Computed properties of Nb5V3N8 (P2/m)

The starting structure is that of NbN (Fm-3m), with 3/8 of the Nb replaced by V in one ordered arrangement.

Method
The geometry is from PBEsol (VASP, 520 eV cutoff) under symmetry constraints. Values from the machine-learned potential PET-OMat-S follow a separate relaxation.

Computing times, on virtual CPUs of a shared server
Method | k-points | One run
PBEsol (VASP) | 6×10×3 | 3.4 min on 8 CPUs
r2SCAN (VASP) | 6×10×3 | 6.2 min on 8 CPUs
PET-OMat-S | n/a | under 1 s on 1 CPU
One run is the wall time to compute the 16-atom cell from scratch, at fixed geometry with those k-points, plus any analysis of its bands, orbitals and charges, which differs between methods.

A machine-learned potential finds that this structure, once disturbed, distorts and gains at least 31 meV per atom. The density of states is a broadened average over interpolated bands, and can be 20% or more from the value at the Fermi level itself.

Properties
Method | Formation energy (eV/atom) | Volume per atom (Å³) | Bulk modulus (GPa) | Density of states within 0.4 eV of E_F (states/eV per atom)
PBEsol | −1.187 | 9.79 | n/a | 0.59
PET-OMat-S | −0.952 | 10.26 | 268 | n/a

It has no band gap in PBEsol, and the states at the Fermi level are mainly V d and Nb d. Local-orbital LDA in the program SIESTA disagrees on the formation energy, giving −1.631 eV/atom.

Stability
At 0 K, PET-OMat-S finds it unstable, with imaginary vibration at the zone centre (down to 184i cm⁻¹).

Structure
data_Nb5V3N8
_symmetry_space_group_name_H-M 'P2/m'
_symmetry_Int_Tables_number 10
_cell_length_a 5.23
_cell_length_b 3.011
_cell_length_c 10.085
_cell_angle_alpha 90
_cell_angle_beta 99.46
_cell_angle_gamma 90
loop_
_atom_site_label
_atom_site_fract_x
_atom_site_fract_y
_atom_site_fract_z
N1 0.3616 0 0.1302
N2 0.1362 0 0.3688
N3 0.8794 0.5 0.1143
N4 0.6108 0.5 0.3662
V1 0 0 0
V2 0.2116 0.5 0.2395
Nb1 0.241 0 0.7517
Nb2 0.5 0 0.5
Nb3 0.5 0.5 0
Nb4 0 0.5 0.5